Relaxed structures from a DFT study of As on B's site in BN (P63/mmc)

They can include metastable forms and reference structures, such as a clean host or a free molecule. Learned potentials proposed many of the starting structures, and made any amorphous part.

A periodic cell (AsB47N48, charge +2), relaxed in r2SCAN+rVV10:
96
Lattice="3.7508 -6.4965 6.5286 -7.5016 0 6.5286 -5.001 -8.662 0" pbc="T T T"
As -4.994 -7.217 0.791
N -3.606 -8.026 1.351
B -3.707 -9.462 1.538
B -2.412 -7.216 1.536
N -2.496 -5.777 1.543
N 0.004 -1.446 1.543
B -3.705 -4.992 1.558
B -1.237 -5.05 1.634
B 0.004 -2.899 1.636
B -1.281 -0.792 1.555
N -3.747 -3.588 1.72
N -1.248 -3.61 1.671
B -2.495 -2.891 1.724
N -2.517 -1.458 1.721
N -5.001 -7.22 4.849
B -3.763 -12.264 4.89
N -5 -11.549 4.881
N -2.5 -11.549 4.896
B -7.497 -10.109 4.886
B -5.002 -10.103 4.871
B -2.504 -10.09 4.864
N -8.751 -9.384 4.884
N -6.25 -9.384 4.867
N -3.751 -9.383 4.853
N -1.25 -9.384 4.87
B -8.737 -7.947 4.871
B -6.249 -7.942 4.861
B -3.751 -7.937 4.862
B -1.254 -7.938 4.874
N -7.501 -7.218 4.855
N -2.499 -7.219 4.869
N 0 -7.218 4.879
B -7.496 -5.775 4.866
B -4.998 -5.777 4.869
B -2.504 -5.776 4.881
B -0.016 -5.779 4.878
N -6.249 -5.055 4.864
N -3.75 -5.053 4.879
N -1.251 -5.053 4.882
N 1.25 -5.052 4.902
B -6.249 -3.614 4.88
B -3.749 -3.612 4.891
B -1.254 -3.61 4.888
N -5.001 -2.889 4.885
N -2.499 -2.888 4.894
B -4.989 -1.455 4.885
N -2.64 -14.518 7.879
N -1.251 -12.109 7.889
B -3.833 -13.707 8.066
N -3.757 -12.269 8.051
B -5.015 -11.541 8.15
B -2.55 -11.48 8.065
N -6.253 -12.272 8.201
B -7.499 -11.553 8.213
N -9.976 -10.137 8.21
N -7.492 -10.112 8.209
N -5.002 -10.104 8.187
N -2.518 -10.075 8.213
B -8.729 -9.396 8.203
B -6.248 -9.382 8.2
B -3.769 -9.361 8.215
B -1.257 -9.367 8.241
N -8.713 -7.948 8.2
N -6.239 -7.941 8.211
N -3.757 -7.929 8.233
B -7.471 -7.216 8.205
B -5.001 -7.21 8.216
B -2.51 -7.214 8.243
B -0.017 -7.221 8.244
N -7.5 -5.774 8.188
N -5.009 -5.771 8.228
N -0.033 -5.776 8.223
B -6.253 -5.052 8.202
B -3.759 -5.059 8.225
B -1.277 -5.05 8.228
N -6.251 -3.611 8.199
N -3.744 -3.62 8.243
B -4.989 -2.915 8.22
N -1.259 -7.935 8.259
N -2.514 -5.775 8.254
N -6.252 -13.716 11.428
B -6.241 -12.266 11.414
N -5.002 -11.551 11.4
N -7.502 -11.549 11.425
B -7.501 -10.092 11.395
B -5 -10.107 11.401
N -6.249 -9.385 11.395
N -3.75 -9.383 11.411
B -3.751 -7.953 11.423
B -6.264 -7.947 11.399
N -5.002 -7.218 11.431
N -2.5 -7.218 11.438
B -7.45 -14.467 11.494
B -8.753 -12.21 11.486
B -5.055 -5.805 11.488
N -8.754 -13.713 11.828

A periodic cell (AsB47N48), relaxed in r2SCAN+rVV10:
96
Lattice="3.7508 -6.4965 6.5286 -7.5016 0 6.5286 -5.001 -8.662 0" pbc="T T T"
As -4.989 -7.217 0.891
B 0.001 -2.888 1.649
N -2.5 -5.778 1.722
B -1.25 -5.054 1.664
N -1.25 -3.61 1.68
N 0.003 -1.444 1.7
B -3.714 -9.422 1.773
N -6.349 -7.993 1.803
N -3.649 -8 1.833
B -2.45 -7.232 1.789
N -5.005 -5.664 1.826
B -3.74 -5.015 1.806
N -3.747 -3.586 1.809
B -2.5 -2.888 1.761
N -2.519 -1.458 1.791
B -1.277 -0.75 1.783
N 1.256 -5.054 4.744
B -3.749 -12.273 4.788
N -2.496 -11.555 4.757
N -4.997 -11.552 4.884
B -7.502 -10.105 4.93
B -4.999 -10.107 4.917
B -2.499 -10.111 4.862
N -8.754 -9.382 4.898
N -6.25 -9.385 4.937
N -3.747 -9.388 4.919
N -1.249 -9.386 4.887
B -8.757 -7.939 4.865
B -6.251 -7.94 4.931
B -3.752 -7.941 4.932
B -1.249 -7.941 4.911
N -7.506 -7.218 4.916
N -2.498 -7.219 4.935
N 0.003 -7.218 4.88
B -7.503 -5.775 4.91
B -5.001 -5.778 4.935
B -2.499 -5.775 4.936
B 0.005 -5.775 4.851
N -6.253 -5.052 4.929
N -3.749 -5.052 4.94
N -1.245 -5.054 4.911
B -6.253 -3.608 4.91
B -3.751 -3.608 4.938
B -1.248 -3.61 4.914
N -5.003 -2.883 4.919
N -2.499 -2.887 4.938
B -5.004 -1.44 4.865
N -5.001 -7.22 4.953
N -6.251 -12.272 8.115
B -7.498 -11.553 8.102
N -7.491 -10.112 8.143
N -5 -10.105 8.15
B -6.246 -9.384 8.137
N -6.24 -7.941 8.127
N -3.756 -7.93 8.12
B -5.001 -7.212 8.089
B -2.506 -7.215 8.129
N -7.501 -5.776 8.142
N -5.008 -5.772 8.055
N -2.51 -5.776 8.072
B -6.255 -5.051 8.096
B -3.756 -5.057 8.059
B -1.27 -5.053 8.143
N -6.251 -3.61 8.122
N -3.745 -3.617 8.069
B -4.99 -2.905 8.142
N -3.752 -12.27 8.209
B -5.002 -11.549 8.154
B -8.733 -9.395 8.228
B -3.761 -9.366 8.188
N -1.259 -7.936 8.209
B -7.481 -7.219 8.179
B -3.798 -13.722 8.285
B -2.517 -11.505 8.307
N -9.975 -10.137 8.257
N -2.518 -10.073 8.295
B -1.256 -9.371 8.285
N -8.712 -7.949 8.281
B -0.013 -7.22 8.264
N -0.037 -5.777 8.257
N -8.752 -13.715 10.95
B -8.752 -12.278 11.149
B -4.996 -5.772 11.139
B -7.507 -14.434 11.151
N -6.258 -13.715 11.289
B -6.253 -12.272 11.319
N -7.505 -11.553 11.28
B -3.752 -7.939 11.315
N -5 -7.214 11.272
N -2.503 -7.213 11.284
N -5.004 -11.55 11.407
B -7.503 -10.109 11.377
B -5.002 -10.105 11.409
N -6.252 -9.383 11.408
N -3.752 -9.381 11.407
B -6.25 -7.938 11.371

A periodic cell (AsB47N48, charge -2), relaxed in r2SCAN+rVV10:
96
Lattice="3.7508 -6.4965 6.5286 -7.5016 0 6.5286 -5.001 -8.662 0" pbc="T T T"
B -3.787 -5.028 1.172
N -2.541 -5.785 1.447
N -2.51 -1.463 1.523
B -1.267 -0.725 1.523
B -1.278 -5.069 1.561
N -3.753 -3.614 1.555
N -1.252 -3.62 1.583
B -2.507 -2.902 1.581
B -2.524 -7.222 1.688
B -0.002 -2.887 1.663
N -0.005 -1.444 1.706
B -3.739 -9.393 1.816
N -3.688 -7.982 2.034
As -5.272 -7.214 2.688
B -6.15 -7.926 4.618
N -7.485 -7.213 4.738
N -8.751 -9.381 4.82
B -8.736 -7.927 4.804
B -3.745 -12.266 4.894
N -5.01 -11.556 4.857
N -2.523 -11.543 4.944
B -7.491 -10.098 4.856
B -5.016 -10.11 4.905
B -2.518 -10.117 4.948
N -6.251 -9.398 4.853
N -1.255 -9.389 4.948
N -0.003 -7.223 4.887
B -7.494 -5.785 4.866
B 0.002 -5.776 4.898
N -1.254 -5.056 4.928
N 1.247 -5.058 4.899
B -1.256 -3.609 4.892
N -5.003 -2.886 4.949
N -2.506 -2.889 4.914
B -4.999 -1.438 4.876
N -3.765 -9.376 4.99
B -1.252 -7.949 4.976
N -6.249 -5.055 5.037
B -6.251 -3.62 4.955
B -3.752 -3.609 4.993
N -2.492 -7.22 5.12
B -2.5 -5.775 5.066
N -3.742 -5.044 5.135
B -3.753 -7.937 5.174
B -4.992 -5.782 5.173
N -4.984 -7.211 5.312
B -1.245 -12.248 5.454
N -1.231 -12.006 7.039
B -2.456 -11.509 7.634
B -3.77 -13.724 7.802
N -3.733 -12.261 7.768
N -2.566 -14.469 7.872
N -0.025 -5.779 7.935
B -4.971 -11.554 7.998
N -6.235 -12.273 8.089
N -4.99 -10.111 8.116
N -2.494 -10.11 8.083
B -1.246 -9.385 8.108
B -0.001 -7.221 8.055
B -1.255 -5.055 8.076
B -7.486 -11.553 8.176
N -9.99 -10.121 8.222
N -7.492 -10.109 8.177
B -8.745 -9.387 8.2
B -6.24 -9.388 8.163
B -3.737 -9.393 8.166
N -8.752 -7.943 8.162
N -6.247 -7.945 8.207
N -3.744 -7.946 8.249
N -1.249 -7.94 8.168
B -7.501 -7.226 8.163
B -4.997 -7.223 8.226
B -2.497 -7.22 8.214
N -7.514 -5.781 8.173
N -2.501 -5.775 8.204
B -6.259 -5.058 8.22
B -3.751 -5.055 8.24
N -6.25 -3.614 8.22
N -3.738 -3.614 8.209
B -4.99 -2.897 8.226
N -5.004 -5.777 8.254
N -6.249 -9.382 11.343
N -6.246 -13.714 11.411
B -6.259 -12.264 11.388
N -7.485 -11.544 11.447
N -4.992 -11.549 11.355
B -7.501 -10.123 11.407
B -5 -10.11 11.369
N -3.748 -9.387 11.406
B -6.249 -7.941 11.371
B -3.751 -7.941 11.402
N -5.001 -7.221 11.383
N -2.501 -7.221 11.405
B -7.516 -14.426 11.466
B -4.981 -5.766 11.474
N -8.749 -13.725 11.569

A periodic cell (AsB47N48, charge -4), relaxed in r2SCAN+rVV10:
96
Lattice="3.7508 -6.4965 6.5286 -7.5016 0 6.5286 -5.001 -8.662 0" pbc="T T T"
B -3.791 -5.014 1.205
B -1.302 -0.704 1.218
N -2.512 -5.758 1.328
N -0.02 -1.442 1.339
N -3.714 -7.962 1.406
B -1.275 -5.057 1.52
B -0.01 -2.865 1.528
N -1.254 -3.608 1.573
N -3.751 -3.611 1.669
B -2.505 -2.885 1.674
N -2.5 -1.443 1.672
As -4.812 -7.292 2.929
B -3.815 -7.901 4.665
B -3.738 -12.279 4.903
N -5.011 -11.551 4.852
B -4.994 -10.106 4.939
B -2.525 -10.121 4.921
N -8.754 -9.381 4.927
N -3.76 -9.398 4.921
N -1.251 -9.386 4.904
B -8.762 -7.928 4.928
B -1.259 -7.934 4.942
N 0.009 -7.218 4.946
B -7.502 -5.773 4.948
B 0.021 -5.762 4.931
N -1.249 -5.048 4.922
B -6.253 -3.615 4.922
B -1.247 -3.609 4.905
N -5.001 -2.888 4.936
N -2.504 -2.886 4.943
B -5.008 -1.439 4.906
N -2.515 -11.55 4.963
B -7.496 -10.1 4.964
N -7.517 -7.211 5.014
N -2.486 -7.209 4.975
B -2.494 -5.784 5.003
N -6.26 -5.042 5.033
N 1.243 -5.047 4.969
B -3.749 -3.62 4.989
N -6.259 -9.394 5.051
B -6.242 -7.927 5.065
B -5.005 -5.792 5.1
N -3.742 -5.044 5.1
N -5.028 -7.206 5.365
B -1.238 -12.258 5.485
B 2.502 -5.793 5.496
N -2.761 -14.601 7.093
N -1.237 -11.952 7.077
B -3.759 -13.767 7.682
B -2.46 -11.511 7.668
N -3.729 -12.283 7.768
B -11.256 -9.366 7.941
B -10.021 -7.225 7.932
B -4.96 -11.573 8.042
N -9.997 -10.122 8.046
N -8.739 -7.941 8.043
B -8.755 -9.385 8.1
B -7.5 -7.224 8.144
N -6.233 -12.276 8.164
B -7.49 -11.556 8.204
N -7.497 -10.112 8.171
N -4.99 -10.121 8.16
N -2.502 -10.113 8.166
B -6.242 -9.394 8.19
B -3.741 -9.392 8.216
B -1.25 -9.39 8.224
N -6.248 -7.948 8.233
B 0.005 -7.217 8.231
N -7.51 -5.777 8.155
N 0.008 -5.771 8.175
B -1.236 -5.059 8.236
B -6.26 -5.049 8.222
N -6.256 -3.604 8.157
N -3.743 -3.614 8.229
B -4.997 -2.891 8.158
N -3.75 -7.944 8.306
N -1.25 -7.941 8.31
B -4.999 -7.219 8.266
B -2.501 -7.221 8.31
N -5.006 -5.772 8.287
N -2.497 -5.776 8.309
B -3.751 -5.056 8.299
N -4.993 -11.548 11.346
B -5 -10.107 11.337
N -6.247 -9.385 11.319
N -6.252 -13.711 11.418
B -6.262 -12.263 11.403
B -7.504 -10.119 11.394
N -3.746 -9.391 11.355
B -6.233 -7.935 11.417
B -3.758 -7.937 11.415
N -2.499 -7.223 11.424
B -7.541 -14.414 11.508
N -7.48 -11.541 11.464
N -4.992 -7.243 11.486
N -8.736 -13.724 11.665

A periodic cell (AsB47N48, charge -3, atomic moments summing to 0.5 μB), relaxed in r2SCAN+rVV10:
96
Lattice="3.7508 -6.4965 6.5286 -7.5016 0 6.5286 -5.001 -8.662 0" pbc="T T T"
B -3.795 -5.031 1.177
N -2.527 -5.774 1.356
B -2.517 -7.237 1.468
B -1.282 -5.064 1.531
B -1.272 -0.712 1.548
B -3.737 -9.38 1.607
N -3.697 -7.979 1.598
N -3.761 -3.619 1.591
N -1.26 -3.617 1.591
B -2.518 -2.899 1.606
B -0.01 -2.88 1.64
N -2.523 -1.46 1.567
N -0.008 -1.447 1.628
As -5.134 -7.238 2.843
B -6.165 -7.898 4.705
B -3.744 -12.267 4.9
N -5.009 -11.556 4.856
N -2.524 -11.546 4.944
B -7.485 -10.095 4.881
B -5.011 -10.105 4.892
B -2.525 -10.116 4.921
N -8.751 -9.384 4.856
N -6.251 -9.391 4.881
N -3.766 -9.377 4.938
N -1.257 -9.389 4.917
B -8.741 -7.928 4.867
B -1.259 -7.946 4.937
N -7.501 -7.211 4.857
N -0.001 -7.224 4.884
B -7.499 -5.782 4.938
B 0.006 -5.777 4.903
N -1.25 -5.057 4.93
N 1.251 -5.061 4.914
B -1.251 -3.611 4.897
N -2.502 -2.889 4.92
B -4.996 -1.443 4.897
B -3.787 -7.909 5.018
N -2.494 -7.215 5.039
B -2.5 -5.777 5.042
B -6.251 -3.621 4.991
B -3.747 -3.615 5.009
N -5 -2.89 4.971
N -6.256 -5.047 5.107
B -4.999 -5.788 5.223
N -3.741 -5.045 5.153
N -5.004 -7.204 5.422
B -1.255 -12.245 5.479
N -1.251 -11.984 7.052
B -2.462 -11.521 7.694
N -3.742 -12.261 7.824
B -3.761 -13.724 7.906
N -2.574 -14.462 7.996
B -4.976 -11.555 8.027
N -8.734 -7.945 8.048
N -0.032 -5.776 7.996
N -6.244 -12.272 8.113
N -9.986 -10.129 8.131
N -4.995 -10.109 8.131
N -2.501 -10.112 8.138
B -8.749 -9.386 8.12
B -7.498 -7.225 8.121
B -0.01 -7.218 8.105
B -1.263 -5.055 8.108
B -7.493 -11.551 8.179
N -7.493 -10.109 8.157
B -6.243 -9.387 8.158
B -3.742 -9.392 8.19
B -1.253 -9.388 8.152
N -6.249 -7.945 8.205
N -1.259 -7.942 8.2
B -5.002 -7.222 8.219
B -2.505 -7.22 8.23
N -7.516 -5.778 8.153
N -2.512 -5.775 8.218
B -6.264 -5.054 8.217
N -6.257 -3.611 8.206
N -3.743 -3.614 8.217
B -4.996 -2.897 8.201
N -3.75 -7.944 8.264
N -5.01 -5.775 8.268
B -3.759 -5.053 8.251
N -6.25 -9.384 11.35
N -6.252 -13.716 11.438
B -6.262 -12.266 11.418
N -4.996 -11.547 11.387
B -7.505 -10.125 11.408
B -5.001 -10.11 11.389
N -3.748 -9.388 11.428
B -6.248 -7.943 11.379
B -3.748 -7.943 11.419
N -4.999 -7.224 11.4
N -2.499 -7.224 11.417
B -7.519 -14.429 11.496
N -7.487 -11.545 11.467
B -4.979 -5.769 11.497
N -8.751 -13.726 11.595

A periodic cell (AsB47N48, charge -1, atomic moments summing to 0.4 μB), relaxed in r2SCAN+rVV10:
96
Lattice="3.7508 -6.4965 6.5286 -7.5016 0 6.5286 -5.001 -8.662 0" pbc="T T T"
As -4.957 -7.266 0.777
B -3.721 -9.411 1.733
N -2.501 -5.77 1.741
B -1.256 -5.053 1.675
N -1.252 -3.609 1.691
B -0.002 -2.884 1.661
N 0 -1.448 1.71
N -6.34 -7.976 1.809
N -3.643 -7.996 1.795
B -2.456 -7.227 1.759
B -3.76 -5.027 1.825
N -3.748 -3.589 1.804
B -2.503 -2.884 1.759
N -2.516 -1.453 1.786
B -1.273 -0.73 1.774
N -5.01 -5.691 1.873
B -3.745 -12.272 4.822
N -2.496 -11.552 4.783
N 1.26 -5.054 4.787
B -5.006 -1.44 4.841
N -4.997 -11.549 4.902
B -7.503 -10.102 4.92
B -5 -10.104 4.921
B -2.499 -10.111 4.868
N -8.755 -9.381 4.884
N -6.252 -9.382 4.938
N -3.749 -9.385 4.924
N -1.25 -9.383 4.878
B -8.76 -7.937 4.859
B -6.253 -7.936 4.93
B -3.753 -7.939 4.933
B -1.25 -7.94 4.91
N -7.508 -7.218 4.925
N -2.5 -7.216 4.943
N 0.002 -7.216 4.882
B -7.504 -5.774 4.911
B -5.003 -5.776 4.937
B -2.5 -5.773 4.942
B 0.008 -5.772 4.874
N -6.254 -5.052 4.939
N -3.751 -5.051 4.948
N -1.245 -5.051 4.927
B -6.254 -3.609 4.898
B -3.752 -3.607 4.931
B -1.247 -3.607 4.922
N -5.003 -2.884 4.905
N -2.499 -2.885 4.934
N -5.002 -7.217 4.963
N -5.008 -5.773 8.045
N -6.252 -12.274 8.115
B -7.497 -11.555 8.095
N -7.49 -10.112 8.124
N -4.999 -10.106 8.148
B -6.243 -9.387 8.126
N -6.238 -7.943 8.111
N -3.754 -7.931 8.109
B -4.998 -7.213 8.079
B -2.503 -7.215 8.116
N -7.501 -5.775 8.137
N -2.511 -5.776 8.063
B -6.255 -5.052 8.093
B -3.756 -5.057 8.054
B -1.267 -5.056 8.132
N -6.251 -3.612 8.123
N -3.745 -3.617 8.056
B -4.991 -2.904 8.13
N -3.753 -12.264 8.249
B -4.996 -11.552 8.167
N -9.977 -10.136 8.224
B -8.735 -9.393 8.195
B -3.756 -9.369 8.176
N -8.709 -7.949 8.242
N -1.26 -7.936 8.193
B -7.48 -7.219 8.159
B -0.013 -7.217 8.246
N -0.036 -5.777 8.239
B -3.786 -13.721 8.302
B -2.503 -11.515 8.342
N -2.516 -10.074 8.276
B -1.256 -9.374 8.267
N -8.752 -13.714 10.935
B -7.513 -14.435 11.142
B -8.746 -12.288 11.203
N -5.002 -7.223 11.242
N -2.502 -7.217 11.25
B -4.984 -5.775 11.177
N -6.261 -13.715 11.282
B -6.255 -12.269 11.313
N -7.499 -11.545 11.261
B -3.753 -7.941 11.289
N -5.004 -11.549 11.399
B -7.501 -10.109 11.359
B -5.003 -10.105 11.393
N -6.251 -9.383 11.387
N -3.752 -9.382 11.385
B -6.248 -7.939 11.353

A periodic cell (AsB47N48, charge +1, atomic moments summing to 0.7 μB), relaxed in r2SCAN+rVV10:
96
Lattice="3.7508 -6.4965 6.5286 -7.5016 0 6.5286 -5.001 -8.662 0" pbc="T T T"
As -4.994 -7.216 0.875
N -6.372 -8.006 1.632
B 0.005 -2.898 1.645
N 0.003 -1.448 1.637
B -3.712 -9.447 1.674
N -3.628 -8.011 1.652
B -2.426 -7.221 1.687
N -2.496 -5.776 1.657
N -5.004 -5.638 1.653
B -1.238 -5.052 1.657
B -3.718 -5.001 1.71
N -1.248 -3.611 1.683
B -1.278 -0.776 1.691
N -3.746 -3.585 1.782
B -2.495 -2.89 1.755
N -2.519 -1.46 1.77
B -3.753 -12.27 4.812
N -2.499 -11.55 4.791
N 1.251 -5.054 4.79
N -4.998 -11.551 4.883
B -7.5 -10.107 4.925
B -5 -10.106 4.904
B -2.501 -10.102 4.864
N -8.751 -9.384 4.903
N -6.25 -9.385 4.918
N -3.749 -9.384 4.9
N -1.25 -9.384 4.889
B -8.748 -7.943 4.871
B -6.249 -7.941 4.917
B -3.752 -7.939 4.919
B -1.251 -7.94 4.91
N -7.501 -7.219 4.899
N -5.001 -7.218 4.921
N -2.5 -7.219 4.922
N 0.001 -7.218 4.892
B -7.502 -5.775 4.898
B -5.001 -5.776 4.925
B -2.501 -5.775 4.93
B -0.004 -5.776 4.868
N -6.252 -5.052 4.911
N -3.75 -5.053 4.932
N -1.249 -5.054 4.913
B -6.252 -3.609 4.906
B -3.75 -3.61 4.935
B -1.25 -3.61 4.913
N -5.001 -2.887 4.919
N -2.499 -2.888 4.935
B -4.997 -1.446 4.88
N -6.254 -12.272 8.149
N -3.757 -12.267 8.148
B -7.5 -11.553 8.147
B -5 -7.212 8.14
N -5.006 -5.773 8.125
B -6.251 -5.054 8.138
B -3.757 -5.058 8.129
N -3.744 -3.62 8.141
B -3.821 -13.711 8.196
B -5.012 -11.542 8.152
B -2.539 -11.489 8.21
N -9.974 -10.138 8.232
N -7.492 -10.112 8.168
N -5.002 -10.103 8.164
B -8.73 -9.396 8.215
B -6.247 -9.383 8.162
B -3.767 -9.361 8.201
N -8.71 -7.949 8.246
N -6.239 -7.941 8.159
N -3.756 -7.929 8.167
N -1.26 -7.935 8.24
B -7.474 -7.218 8.189
B -2.508 -7.215 8.182
N -7.498 -5.776 8.162
N -2.513 -5.777 8.153
N -0.039 -5.777 8.247
B -1.277 -5.05 8.181
N -6.249 -3.613 8.15
B -4.989 -2.912 8.171
N -2.518 -10.071 8.265
B -1.256 -9.368 8.276
B -0.016 -7.221 8.264
N -8.752 -13.715 11.145
B -7.488 -14.445 11.234
B -8.752 -12.256 11.227
B -5.015 -5.783 11.226
N -6.251 -13.716 11.327
B -6.249 -12.27 11.342
N -7.503 -11.549 11.32
B -3.751 -7.943 11.346
N -5.002 -7.218 11.321
N -2.499 -7.217 11.331
N -5.003 -11.55 11.403
B -7.502 -10.102 11.389
B -5.002 -10.106 11.41
N -6.252 -9.384 11.415
N -3.752 -9.382 11.411
B -6.255 -7.942 11.39

A periodic cell (AsB47N48, charge -1, atomic moments summing to 0.5 μB), relaxed in r2SCAN+rVV10:
96
Lattice="3.7508 -6.4965 6.5286 -7.5016 0 6.5286 -5.001 -8.662 0" pbc="T T T"
As -4.949 -7.341 0.73
N -4.947 -5.677 1.488
N -2.44 -5.8 1.644
B -1.195 -5.075 1.649
B -3.687 -5.049 1.627
N -3.692 -3.612 1.736
N -1.193 -3.629 1.701
B 0.057 -2.9 1.716
B -2.417 -7.257 1.765
B -2.446 -2.906 1.771
N 0.059 -1.466 1.834
B -3.659 -9.424 1.868
N -3.608 -8.013 1.895
N -2.465 -1.479 1.862
B -1.219 -0.753 1.927
N -6.271 -8.003 1.96
N 1.26 -5.033 4.737
B -3.735 -12.258 4.792
N -2.479 -11.538 4.751
N -4.981 -11.535 4.907
B -4.98 -10.092 4.95
B -2.478 -10.098 4.869
N -3.727 -9.375 4.949
N -1.227 -9.373 4.888
B -8.731 -7.916 4.892
B -3.728 -7.929 4.945
B -1.225 -7.927 4.918
N -7.476 -7.2 4.941
N -2.476 -7.207 4.945
N 0.023 -7.203 4.891
B -7.476 -5.758 4.911
B -4.977 -5.764 4.941
B -2.478 -5.763 4.941
B 0.024 -5.756 4.851
N -6.225 -5.035 4.927
N -3.728 -5.038 4.943
N -1.23 -5.038 4.919
B -6.228 -3.591 4.919
B -1.23 -3.595 4.934
N -4.98 -2.866 4.942
B -4.987 -1.416 4.919
B -7.483 -10.087 4.975
N -8.731 -9.363 4.951
N -6.23 -9.37 4.989
B -6.226 -7.924 4.952
N -4.975 -7.204 4.972
B -3.731 -3.593 4.953
N -2.48 -2.871 4.97
N -6.196 -12.29 8.146
B -7.441 -11.569 8.128
B -6.187 -9.402 8.15
N -6.183 -7.958 8.145
B -4.943 -7.227 8.123
N -7.441 -5.793 8.147
N -4.949 -5.788 8.085
N -2.45 -5.793 8.115
B -6.196 -5.066 8.125
B -3.696 -5.072 8.103
N -3.688 -3.632 8.096
N -3.699 -12.294 8.192
B -4.941 -11.573 8.164
B -2.455 -11.54 8.156
N -7.432 -10.128 8.156
N -4.942 -10.124 8.155
N -2.459 -10.099 8.233
B -8.68 -9.409 8.237
B -3.701 -9.387 8.188
B -1.199 -9.395 8.244
N -1.205 -7.955 8.236
N -3.699 -7.948 8.157
B -7.428 -7.236 8.178
B -2.448 -7.231 8.17
B -1.205 -5.072 8.185
N -6.193 -3.625 8.162
B -4.933 -2.916 8.175
B -3.717 -13.75 8.343
N -9.916 -10.152 8.287
N -8.66 -7.964 8.268
B 0.045 -7.24 8.314
N 0.027 -5.796 8.307
N -8.731 -13.691 10.963
B -8.73 -12.259 11.142
B -4.968 -5.737 11.24
B -7.493 -14.39 11.299
N -6.216 -13.689 11.306
B -6.221 -12.254 11.313
N -7.477 -11.534 11.264
N -4.977 -7.196 11.328
N -4.973 -11.528 11.395
B -7.478 -10.094 11.37
B -4.975 -10.086 11.409
N -6.227 -9.367 11.409
N -3.726 -9.362 11.422
B -6.222 -7.918 11.392
B -3.726 -7.915 11.371
N -2.481 -7.192 11.373
